Computed properties of ZnCoF4 (Cmmm)

This crystal was modelled from MgCoF4 (Cmmm; itself made from CoF2 by substitution) by replacing Mg by Zn.

How was it computed?
The geometry is from PBEsol (GPAW, 650 eV cutoff) under symmetry constraints. Single-point runs followed with mBJ (VASP). Values from PBEsol+U (VASP; U = 3.32 eV on Co d, U = 5 eV on Zn d) follow a separate relaxation.

Computing times, on virtual CPUs of a shared server
Method | k-points | One run
PBEsol (GPAW) | 5×5×8 | 90 s on 2 CPUs
PBEsol+U (VASP) | 5×5×8 | not given
mBJ (VASP) | 5×5×8 | not given
One run is the wall time to compute the 6-atom cell from scratch, at fixed geometry with those k-points, plus any analysis of its bands, orbitals and charges, which differs between methods.

Bulk ZnCoF4 was computed with parallel spins. At its relaxed geometry under PBEsol, the lower of two antiparallel starts ends within 15 meV per magnetic atom, so the true order is left open.

Where are the atoms?
The crystal is orthorhombic (Cmmm). Its primitive cell in fractional coordinates:
a, b, c = 4.684, 4.684, 3.159 Å; α, β, γ = 90°, 90°, 89.92°
F 0.6957 0.3043 0
F 0.3043 0.6957 0
F 0.1971 0.1971 0.5
F 0.8029 0.8029 0.5
Zn 0 0 0
Co 0.5 0.5 0.5

Zn has 6 F at 2.01 to 2.05 Å; Co has 6 F at 2.01 to 2.04 Å.

What does the calculation predict?
Property | PBEsol | mBJ | PBEsol+U
Band gap (eV) | 0.25 | 5.76 | 3.02
Formation energy (eV/atom) | −1.937 | n/a | n/a
Spin moment per atom (μB) | 0.50 | 0.50 | 0.50
Volume per atom (Å³) | 11.55 | n/a | 11.21
Harmonic-mean electron mass (m_e) | n/a | 0.589 | n/a

The PBEsol gap is so narrow that the bands may be crossed or inverted.

What is known of its stability?
At 0 K, PBEsol finds no imaginary vibration at the zone centre.